Relaxed structures: Nb2Mo3Se10

Biaxial strain was applied to Nb2Mo3Se10 in the (001) plane. Positive strain is tensile. Indices refer to the conventional cell of the ordered crystal (Cm). The atoms and the rest of the lattice relaxed, so that the only stress is the imposed one.

Nb2Mo3Se10 (Cm), relaxed in r2SCAN+rVV10:
{"group": "Cm", "cell": {"a": 13.022, "b": 3.371, "c": 15.064, "beta": 106.58}, "sites": [["Mo", "2a", 0.2689, 0, 0.5358], ["Mo", "2a", 0.3664, 0.5, 0.7336], ["Mo", "2a", 0.4634, 0, 0.9295], ["Nb", "2a", 0.0617, 0, 0.1261], ["Nb", "2a", 0.1729, 0.5, 0.3439], ["Se", "2a", 0.0153, 0, 0.2833], ["Se", "2a", 0.0504, 0, 0.8478], ["Se", "2a", 0.1155, 0.5, 0.491], ["Se", "2a", 0.1511, 0.5, 0.0429], ["Se", "2a", 0.2154, 0, 0.6848], ["Se", "2a", 0.251, 0, 0.2477], ["Se", "2a", 0.3121, 0.5, 0.8814], ["Se", "2a", 0.3604, 0.5, 0.4555], ["Se", "2a", 0.4069, 0, 0.0785], ["Se", "2a", 0.453, 0, 0.6518]]}

Nb2Mo3Se10 (Cm), -1.2% biaxial strain in the (001) plane, relaxed in r2SCAN+D3(BJ):
{"group": "Cm", "cell": {"a": 12.792, "b": 3.326, "c": 15.063, "beta": 106.09}, "sites": [["Mo", "2a", 0.2691, 0, 0.536], ["Mo", "2a", 0.3664, 0.5, 0.7339], ["Mo", "2a", 0.4635, 0, 0.9299], ["Nb", "2a", 0.0618, 0, 0.1265], ["Nb", "2a", 0.173, 0.5, 0.3441], ["Se", "2a", 0.013, 0, 0.2833], ["Se", "2a", 0.0526, 0, 0.8477], ["Se", "2a", 0.1132, 0.5, 0.4907], ["Se", "2a", 0.1534, 0.5, 0.0428], ["Se", "2a", 0.213, 0, 0.6846], ["Se", "2a", 0.2532, 0, 0.2475], ["Se", "2a", 0.3098, 0.5, 0.8813], ["Se", "2a", 0.3626, 0.5, 0.4551], ["Se", "2a", 0.4044, 0, 0.0786], ["Se", "2a", 0.4552, 0, 0.6516]]}

Nb2Mo3Se10 (Cm), -1.2% biaxial strain in the (001) plane, relaxed in rVV10:
{"group": "Cm", "cell": {"a": 12.897, "b": 3.379, "c": 15.292, "beta": 105.9}, "sites": [["Mo", "2a", 0.269, 0, 0.5357], ["Mo", "2a", 0.3664, 0.5, 0.7339], ["Mo", "2a", 0.4636, 0, 0.9301], ["Nb", "2a", 0.062, 0, 0.127], ["Nb", "2a", 0.1727, 0.5, 0.3434], ["Se", "2a", 0.0118, 0, 0.2835], ["Se", "2a", 0.0539, 0, 0.8477], ["Se", "2a", 0.1118, 0.5, 0.4903], ["Se", "2a", 0.1548, 0.5, 0.0431], ["Se", "2a", 0.2117, 0, 0.6845], ["Se", "2a", 0.2547, 0, 0.2477], ["Se", "2a", 0.3086, 0.5, 0.8815], ["Se", "2a", 0.3636, 0.5, 0.4546], ["Se", "2a", 0.4035, 0, 0.0791], ["Se", "2a", 0.4564, 0, 0.6514]]}

Nb2Mo3Se10 (Cm), -2.4% biaxial strain in the (001) plane, relaxed in r2SCAN+D3(BJ):
{"group": "Cm", "cell": {"a": 12.637, "b": 3.285, "c": 15.093, "beta": 105.67}, "sites": [["Mo", "2a", 0.0364, 0.5, 0.0697], ["Mo", "2a", 0.1335, 0, 0.2658], ["Mo", "2a", 0.2307, 0.5, 0.4638], ["Nb", "2a", 0.3269, 0, 0.6557], ["Nb", "2a", 0.438, 0.5, 0.8731], ["Se", "2a", 0.0432, 0.5, 0.3486], ["Se", "2a", 0.0973, 0.5, 0.9214], ["Se", "2a", 0.1358, 0, 0.5452], ["Se", "2a", 0.1919, 0, 0.1187], ["Se", "2a", 0.2453, 0.5, 0.7527], ["Se", "2a", 0.2888, 0.5, 0.3155], ["Se", "2a", 0.3449, 0, 0.9575], ["Se", "2a", 0.3885, 0, 0.5094], ["Se", "2a", 0.4459, 0.5, 0.1525], ["Se", "2a", 0.4886, 0.5, 0.7168]]}

Nb2Mo3Se10 (Cm), -2.4% biaxial strain in the (001) plane, relaxed in rVV10:
{"group": "Cm", "cell": {"a": 12.741, "b": 3.338, "c": 15.332, "beta": 105.49}, "sites": [["Mo", "2a", 0.2691, 0, 0.536], ["Mo", "2a", 0.3665, 0.5, 0.7342], ["Mo", "2a", 0.4638, 0, 0.9305], ["Nb", "2a", 0.0623, 0, 0.1274], ["Nb", "2a", 0.1727, 0.5, 0.3436], ["Se", "2a", 0.0101, 0, 0.2834], ["Se", "2a", 0.0554, 0, 0.8476], ["Se", "2a", 0.1101, 0.5, 0.4901], ["Se", "2a", 0.1564, 0.5, 0.0429], ["Se", "2a", 0.21, 0, 0.6844], ["Se", "2a", 0.2563, 0, 0.2476], ["Se", "2a", 0.3069, 0.5, 0.8815], ["Se", "2a", 0.365, 0.5, 0.4543], ["Se", "2a", 0.4019, 0, 0.079], ["Se", "2a", 0.4579, 0, 0.6512]]}

Nb2Mo3Se10 (Cm), -3.6% biaxial strain in the (001) plane, relaxed in r2SCAN+D3(BJ):
{"group": "Cm", "cell": {"a": 12.481, "b": 3.245, "c": 15.122, "beta": 105.2}, "sites": [["Mo", "2a", 0.2695, 0, 0.5365], ["Mo", "2a", 0.3666, 0.5, 0.7345], ["Mo", "2a", 0.4638, 0, 0.9306], ["Nb", "2a", 0.0622, 0, 0.1273], ["Nb", "2a", 0.1732, 0.5, 0.3444], ["Se", "2a", 0.0098, 0, 0.2833], ["Se", "2a", 0.0556, 0, 0.8472], ["Se", "2a", 0.1099, 0.5, 0.4905], ["Se", "2a", 0.1566, 0.5, 0.0422], ["Se", "2a", 0.2095, 0, 0.6845], ["Se", "2a", 0.2562, 0, 0.247], ["Se", "2a", 0.3064, 0.5, 0.8814], ["Se", "2a", 0.3657, 0.5, 0.4544], ["Se", "2a", 0.401, 0, 0.0788], ["Se", "2a", 0.4583, 0, 0.6511]]}

Nb2Mo3Se10 (Cm), -3.6% biaxial strain in the (001) plane, relaxed in rVV10:
{"group": "Cm", "cell": {"a": 12.584, "b": 3.297, "c": 15.374, "beta": 105.02}, "sites": [["Mo", "2a", 0.0361, 0.5, 0.0692], ["Mo", "2a", 0.1334, 0, 0.2655], ["Mo", "2a", 0.2307, 0.5, 0.4637], ["Nb", "2a", 0.3274, 0, 0.6564], ["Nb", "2a", 0.4374, 0.5, 0.8721], ["Se", "2a", 0.0406, 0.5, 0.349], ["Se", "2a", 0.0996, 0.5, 0.9209], ["Se", "2a", 0.1337, 0, 0.5461], ["Se", "2a", 0.1946, 0, 0.1185], ["Se", "2a", 0.2422, 0.5, 0.7526], ["Se", "2a", 0.2917, 0.5, 0.3156], ["Se", "2a", 0.3421, 0, 0.9574], ["Se", "2a", 0.3914, 0, 0.5101], ["Se", "2a", 0.4431, 0.5, 0.1527], ["Se", "2a", 0.4916, 0.5, 0.7167]]}

Nb2Mo3Se10 (Cm), -3.6% biaxial strain in the (001) plane, relaxed in r2SCAN+rVV10:
{"group": "Cm", "cell": {"a": 12.551, "b": 3.249, "c": 15.155, "beta": 105.32}, "sites": [["Mo", "2a", 0.2695, 0, 0.5365], ["Mo", "2a", 0.3666, 0.5, 0.7345], ["Mo", "2a", 0.4638, 0, 0.9306], ["Nb", "2a", 0.0622, 0, 0.1273], ["Nb", "2a", 0.1732, 0.5, 0.3445], ["Se", "2a", 0.0104, 0, 0.2832], ["Se", "2a", 0.055, 0, 0.8473], ["Se", "2a", 0.1104, 0.5, 0.4905], ["Se", "2a", 0.1561, 0.5, 0.0422], ["Se", "2a", 0.2101, 0, 0.6844], ["Se", "2a", 0.2557, 0, 0.2471], ["Se", "2a", 0.307, 0.5, 0.8813], ["Se", "2a", 0.3652, 0.5, 0.4545], ["Se", "2a", 0.4015, 0, 0.0786], ["Se", "2a", 0.4577, 0, 0.6512]]}

Nb2Mo3Se10 (Cm), -3.6% biaxial strain in the (001) plane, other dimensions held, relaxed in r2SCAN+D3(BJ):
{"group": "Cm", "cell": {"a": 12.481, "b": 3.245, "c": 14.989, "beta": 105.89}, "sites": [["Mo", "2a", 0.2694, 0, 0.5362], ["Mo", "2a", 0.3665, 0.5, 0.7342], ["Mo", "2a", 0.4636, 0, 0.9305], ["Nb", "2a", 0.062, 0, 0.1271], ["Nb", "2a", 0.1732, 0.5, 0.3442], ["Se", "2a", 0.0092, 0, 0.2829], ["Se", "2a", 0.0563, 0, 0.8479], ["Se", "2a", 0.1092, 0.5, 0.49], ["Se", "2a", 0.1574, 0.5, 0.043], ["Se", "2a", 0.2089, 0, 0.684], ["Se", "2a", 0.2569, 0, 0.2476], ["Se", "2a", 0.3058, 0.5, 0.881], ["Se", "2a", 0.3665, 0.5, 0.4549], ["Se", "2a", 0.4004, 0, 0.0785], ["Se", "2a", 0.4591, 0, 0.6518]]}

Nb2Mo3Se10 (Cm), -3.6% biaxial strain in the (001) plane, other dimensions held, relaxed in rVV10:
{"group": "Cm", "cell": {"a": 12.584, "b": 3.297, "c": 15.205, "beta": 105.66}, "sites": [["Mo", "2a", 0.0362, 0.5, 0.0693], ["Mo", "2a", 0.1336, 0, 0.2658], ["Mo", "2a", 0.2308, 0.5, 0.464], ["Nb", "2a", 0.3273, 0, 0.6565], ["Nb", "2a", 0.4377, 0.5, 0.8724], ["Se", "2a", 0.0398, 0.5, 0.3486], ["Se", "2a", 0.1004, 0.5, 0.921], ["Se", "2a", 0.1328, 0, 0.5457], ["Se", "2a", 0.1953, 0, 0.1187], ["Se", "2a", 0.2416, 0.5, 0.7523], ["Se", "2a", 0.2923, 0.5, 0.3159], ["Se", "2a", 0.3414, 0, 0.9568], ["Se", "2a", 0.392, 0, 0.5103], ["Se", "2a", 0.4424, 0.5, 0.1522], ["Se", "2a", 0.4921, 0.5, 0.7168]]}
